Trigonal Nb2Fe3Si from first principles

The starting structure is that of Nb2Co3Si (P63/mmc), with Co replaced by Fe.

VASP relaxed the atoms and the lattice in PBE, with PBE PAW potentials (Si, Fe_pv, Nb_pv), a 520 eV cutoff, Gaussian smearing of 0.1 eV and 6×6×2 k-points along the computed cell's own vectors. The spins are collinear and spin–orbit coupling is left out, so no moment has an orbital part. An atom's moment is the part within a sphere round it, so the atoms' moments needn't add up to the cell's. In a test, such moments on V to Ni lay typically 0.2 to 0.4 μB from measured ordered moments. In a test, a search of spin orders like the one below ended with antiparallel spins for three in four known antiferromagnets, and with parallel ones for seven in eight ferromagnets.

Computing times, on virtual CPUs of a shared server
Method | k-points | Work | Runs | Total CPU time
PBE (VASP) | 6×6×2 | 1 cell of 24 atoms, relaxed | 7 | 4 h
A total includes any relaxation, mostly from another method's geometry, and further runs for band edges, spin states, other properties or references, whose cells and meshes can differ.

The relaxed crystal lies within 0.1 Å of the higher symmetry P63/mmc. In a test of crystals so near a higher symmetry, about one in twenty had stopped over 1 meV per atom short of its minimum. The PBE formation energy is against the pure elements, each relaxed by the same method, and has no fitted corrections. In a test on known compounds, such values lay typically 0.05 eV per atom from measured enthalpies, and over 0.18 in one case of ten. It doesn't show whether the crystal is stable against other compounds.

The crystal is trigonal (P-3m1). Its 24-atom cell in POSCAR format:
Nb2Fe3Si
1.0
4.8348 0 0
-2.4174 4.1871 0
0 0 15.7608
Si Fe Nb
4 12 8
Direct
0 0 0.25
0 0 0
0 0 0.75
0 0 0.5
0.1708 0.8292 0.375
0.6584 0.8292 0.375
0.8292 0.1708 0.125
0.1708 0.3416 0.375
0.8292 0.6584 0.125
0.3416 0.1708 0.125
0.1708 0.8292 0.875
0.6584 0.8292 0.875
0.8292 0.1708 0.625
0.1708 0.3416 0.875
0.8292 0.6584 0.625
0.3416 0.1708 0.625
0.6667 0.3333 0.4696
0.3333 0.6667 0.2178
0.6667 0.3333 0.2822
0.3333 0.6667 0.0304
0.6667 0.3333 0.9696
0.3333 0.6667 0.7178
0.6667 0.3333 0.7822
0.3333 0.6667 0.5304

Spin moments in μB, in the same order of atoms:
PBE: −0.02 0.00 0.02 0.00 1.60 1.60 1.60 1.60 1.60 1.60 −1.60 −1.60 −1.60 −1.60 −1.60 −1.60 −0.05 −0.13 −0.13 −0.05 0.05 0.13 0.13 0.05

Property | Method and value
Net spin moment of the 24-atom cell | PBE gives 0.00 μB
Formation energy | PBE gives −0.417 eV/atom
Volume | PBE gives 13.29 Å³ per atom

In PBE the state given has antiparallel spins that cancel, and no gap or one of under 0.1 eV. Its spins started with sizes of 3 μB on Fe. The cell was doubled to hold this order. The crystal was first relaxed from a start with parallel spins, and two other patterns of signs were then tried at that geometry. The lower lay 14 meV per atom of Fe below the first state, so it was relaxed in its turn and is the one given. The first had parallel spins, with a net moment of 18.63 μB for this cell. An order that wasn't tried may lie lower. The relaxation kept the symmetry of the atoms and their starting spins. Any distortions of under 0.02 Å were then averaged out. The crystal started in the space group P63/mmc and ended in P-3m1. That change may belong to this one state at 0 K, and need not be seen in a sample.